Relaxed structures: W2C

Biaxial strain was applied to W2C in the (0001) plane. Positive strain is tensile. The atoms and the rest of the lattice relaxed, so that the only stress is the imposed one.

W2C (P-31m), relaxed in optB86b-vdW (VASP):
{"group": "P-31m", "cell": {"a": 5.233, "c": 4.753}, "sites": [["C", "1a", 0, 0, 0], ["C", "2d", "1/3", "2/3", 0.5], ["W", "6k", 0, 0.3323, 0.7528]]}

W2C (P-31m), relaxed in rSCAN (VASP):
{"group": "P-31m", "cell": {"a": 5.219, "c": 4.729}, "sites": [["C", "1a", 0, 0, 0], ["C", "2d", "1/3", "2/3", 0.5], ["W", "6k", 0, 0.3324, 0.7526]]}

W2C (P-31m), -0.75% biaxial strain in the (0001) plane, relaxed in r2SCAN (VASP):
{"group": "P-31m", "cell": {"a": 5.195, "c": 4.785}, "sites": [["C", "1a", 0, 0, 0], ["C", "2d", "1/3", "2/3", 0.5], ["W", "6k", 0, 0.3318, 0.7524]]}

W2C (P-31m), -0.75% biaxial strain in the (0001) plane, relaxed in PBEsol (ABINIT):
{"group": "P-31m", "cell": {"a": 5.169, "c": 4.775}, "sites": [["C", "1a", 0, 0, 0], ["C", "2d", "1/3", "2/3", 0.5], ["W", "6k", 0, 0.3318, 0.7522]]}

W2C (P-31m), -0.75% biaxial strain in the (0001) plane, relaxed in optB86b-vdW (VASP):
{"group": "P-31m", "cell": {"a": 5.193, "c": 4.792}, "sites": [["C", "1a", 0, 0, 0], ["C", "2d", "1/3", "2/3", 0.5], ["W", "6k", 0, 0.3322, 0.753]]}

W2C (P-31m), -0.75% biaxial strain in the (0001) plane, relaxed in rSCAN (VASP):
{"group": "P-31m", "cell": {"a": 5.18, "c": 4.766}, "sites": [["C", "1a", 0, 0, 0], ["C", "2d", "1/3", "2/3", 0.5], ["W", "6k", 0, 0.3322, 0.7527]]}

W2C (P-31m), -1.5% biaxial strain in the (0001) plane, relaxed in r2SCAN (VASP):
{"group": "P-31m", "cell": {"a": 5.156, "c": 4.824}, "sites": [["C", "1a", 0, 0, 0], ["C", "2d", "1/3", "2/3", 0.5], ["W", "6k", 0, 0.3316, 0.7526]]}

W2C (P-31m), -1.5% biaxial strain in the (0001) plane, relaxed in PBEsol (ABINIT):
{"group": "P-31m", "cell": {"a": 5.13, "c": 4.815}, "sites": [["C", "1a", 0, 0, 0], ["C", "2d", "1/3", "2/3", 0.5], ["W", "6k", 0, 0.3317, 0.7525]]}

W2C (P-31m), -1.5% biaxial strain in the (0001) plane, relaxed in optB86b-vdW (VASP):
{"group": "P-31m", "cell": {"a": 5.154, "c": 4.834}, "sites": [["C", "1a", 0, 0, 0], ["C", "2d", "1/3", "2/3", 0.5], ["W", "6k", 0, 0.3321, 0.7532]]}

W2C (P-31m), -1.5% biaxial strain in the (0001) plane, relaxed in rSCAN (VASP):
{"group": "P-31m", "cell": {"a": 5.14, "c": 4.806}, "sites": [["C", "1a", 0, 0, 0], ["C", "2d", "1/3", "2/3", 0.5], ["W", "6k", 0, 0.332, 0.7529]]}

W2C (P-31m), -2.25% biaxial strain in the (0001) plane, relaxed in r2SCAN (VASP):
{"group": "P-31m", "cell": {"a": 5.117, "c": 4.871}, "sites": [["C", "1a", 0, 0, 0], ["C", "2d", "1/3", "2/3", 0.5], ["W", "6k", 0, 0.3316, 0.7529]]}

W2C (P-31m), -2.25% biaxial strain in the (0001) plane, relaxed in PBEsol (ABINIT):
{"group": "P-31m", "cell": {"a": 5.091, "c": 4.862}, "sites": [["C", "1a", 0, 0, 0], ["C", "2d", "1/3", "2/3", 0.5], ["W", "6k", 0, 0.3319, 0.753]]}

W2C (P-31m), -2.25% biaxial strain in the (0001) plane, relaxed in optB86b-vdW (VASP):
{"group": "P-31m", "cell": {"a": 5.114, "c": 4.883}, "sites": [["C", "1a", 0, 0, 0], ["C", "2d", "1/3", "2/3", 0.5], ["W", "6k", 0, 0.3322, 0.7537]]}

W2C (P-31m), -2.25% biaxial strain in the (0001) plane, relaxed in rSCAN (VASP):
{"group": "P-31m", "cell": {"a": 5.101, "c": 4.853}, "sites": [["C", "1a", 0, 0, 0], ["C", "2d", "1/3", "2/3", 0.5], ["W", "6k", 0, 0.332, 0.7532]]}

W2C (P-31m), -2.25% biaxial strain in the (0001) plane, other dimensions held, relaxed in r2SCAN (VASP):
{"group": "P-31m", "cell": {"a": 5.117, "c": 4.749}, "sites": [["C", "1a", 0, 0, 0], ["C", "2d", "1/3", "2/3", 0.5], ["W", "6k", 0, 0.3324, 0.7534]]}

W2C (P-31m), -2.25% biaxial strain in the (0001) plane, other dimensions held, relaxed in PBEsol (ABINIT):
{"group": "P-31m", "cell": {"a": 5.091, "c": 4.739}, "sites": [["C", "1a", 0, 0, 0], ["C", "2d", "1/3", "2/3", 0.5], ["W", "6k", 0, 0.3324, 0.7532]]}

W2C (P-31m), -2.25% biaxial strain in the (0001) plane, other dimensions held, relaxed in optB86b-vdW (VASP):
{"group": "P-31m", "cell": {"a": 5.114, "c": 4.754}, "sites": [["C", "1a", 0, 0, 0], ["C", "2d", "1/3", "2/3", 0.5], ["W", "6k", 0, 0.3328, 0.754]]}

W2C (P-31m), -2.25% biaxial strain in the (0001) plane, other dimensions held, relaxed in rSCAN (VASP):
{"group": "P-31m", "cell": {"a": 5.101, "c": 4.729}, "sites": [["C", "1a", 0, 0, 0], ["C", "2d", "1/3", "2/3", 0.5], ["W", "6k", 0, 0.3327, 0.7537]]}
